Relaxed structures: YbCuSb

In YbCuSb, one Sb atom in 8 was replaced by As, Sn or Bi. All runs used one cell of 24 atoms, in which the atoms and the lattice relaxed.

YbCuSb (Cmc21), relaxed in PBEsol:
{"group": "Cmc2_1", "cell": {"a": 4.455, "b": 7.724, "c": 7.215}, "sites": [["Cu", "4a", 0, 0.3336, 0.2795], ["Sb", "4a", 0, 0.3332, 0.7031], ["Yb", "4a", 0, 0.0001, 0.9708]]}

As substituting for Sb in YbCuSb (Cmc21), 1 in 8, relaxed in PBEsol (doubtful: the cells may differ in a second way, such as a distortion that only some of them made, so their differences needn't come from the stated change):
24
Lattice="-4.3822 -0.0001 -7.5039 4.3822 -0.0001 -7.5039 4.3822 -7.5862 -0.0001" pbc="T T T"
Yb 4.382 -7.506 -11.36
Yb 2.29 -3.82 -11.347
Cu 2.279 -6.272 -9.493
Cu 6.485 -6.272 -9.493
Sb 0 -5.069 -9.505
As 4.382 -5.06 -9.499
Cu 4.382 -2.617 -9.493
Cu 0 -2.533 -9.474
Sb -2.188 -1.258 -9.503
Sb 2.188 -1.258 -9.503
Yb 2.289 -3.819 -7.651
Yb 6.475 -3.819 -7.651
Yb 4.382 -7.507 -7.639
Cu 0 -5.054 -6.026
Sb 2.192 -6.316 -5.75
Sb 6.573 -6.316 -5.75
Sb 0 -2.531 -5.814
Sb 4.382 -2.531 -5.689
Cu -2.191 -1.266 -5.734
Cu 2.191 -1.266 -5.734
Cu 4.382 -5.054 -5.443
Yb 0 -0.037 -3.862
Yb 2.092 -3.82 -3.843
Yb 0 -0.037 -0.131

Sn substituting for Sb in YbCuSb (Cmc21), 1 in 8, relaxed in PBEsol:
24
Lattice="-4.4535 -0.0006 -7.2443 4.4535 -0.0006 -7.2443 4.4535 -7.7137 -0.0005" pbc="T T T"
Yb 2.212 -3.848 -11.061
Yb 0 -0.02 -11.06
Sb 0 -5.154 -9.39
Sn 4.454 -5.148 -9.448
Sb -2.233 -1.279 -9.389
Sb 2.233 -1.279 -9.389
Cu 2.244 -6.417 -8.859
Cu 6.663 -6.417 -8.859
Cu 4.454 -2.593 -8.903
Cu 0 -2.575 -8.816
Yb 4.454 -7.699 -7.46
Yb 2.247 -3.861 -7.467
Sb 2.212 -6.422 -5.781
Sb 6.695 -6.422 -5.781
Sb 0 -2.588 -5.801
Sb 4.454 -2.57 -5.762
Cu 4.454 -5.152 -5.234
Cu -2.218 -1.282 -5.233
Cu 2.218 -1.282 -5.233
Cu 0 -5.141 -5.064
Yb 2.242 -3.847 -3.817
Yb 0 -0.001 -3.837
Yb 2.207 -3.861 -0.223
Yb 0 -0.007 -0.211

Bi substituting for Sb in YbCuSb (Cmc21), 1 in 8, relaxed in PBEsol:
24
Lattice="-4.4731 0 -7.2254 4.4731 0 -7.2254 4.4731 -7.7489 0.0001" pbc="T T T"
Yb 2.204 -3.865 -11.065
Yb 0 -0.029 -11.064
Sb 0 -5.17 -9.363
Bi 4.473 -5.166 -9.387
Sb -2.24 -1.29 -9.374
Sb 2.24 -1.29 -9.374
Cu 0 -2.581 -8.879
Cu 2.196 -6.484 -8.759
Cu 6.75 -6.484 -8.759
Cu 4.473 -2.533 -8.753
Yb 2.205 -3.859 -7.434
Yb 0 -0.034 -7.429
Sb 2.236 -6.456 -5.77
Sb 6.71 -6.456 -5.77
Sb 4.473 -2.584 -5.78
Sb 0 -2.584 -5.735
Cu 4.473 -5.172 -5.258
Cu 0 -5.168 -5.215
Cu -2.233 -1.287 -5.209
Cu 2.233 -1.287 -5.209
Yb 4.473 -7.74 -3.821
Yb 2.269 -3.865 -3.84
Yb 4.473 -7.746 -0.195
Yb 2.268 -3.859 -0.208
